Relaxed structures: Sc3InN4

In Sc3InN4, every Sc atom was replaced by Al, Ti, Ga or Y. Each began in the structure of Sc3InN4, and the atoms and the lattice relaxed within its symmetry.

Y3InN4 (Pm-3m), relaxed in PBEsol (Quantum ESPRESSO):
{"group": "Pm-3m", "cell": {"a": 4.816}, "sites": [["In", "1a", 0, 0, 0], ["N", "1b", 0.5, 0.5, 0.5], ["N", "3d", 0, 0, 0.5], ["Y", "3c", 0, 0.5, 0.5]]}

Al3InN4 (Pm-3m), held on the lattice of Sc3InN4, relaxed in PBEsol (Quantum ESPRESSO):
{"group": "Pm-3m", "cell": {"a": 4.517}, "sites": [["Al", "3c", 0, 0.5, 0.5], ["In", "1a", 0, 0, 0], ["N", "1b", 0.5, 0.5, 0.5], ["N", "3d", 0, 0, 0.5]]}
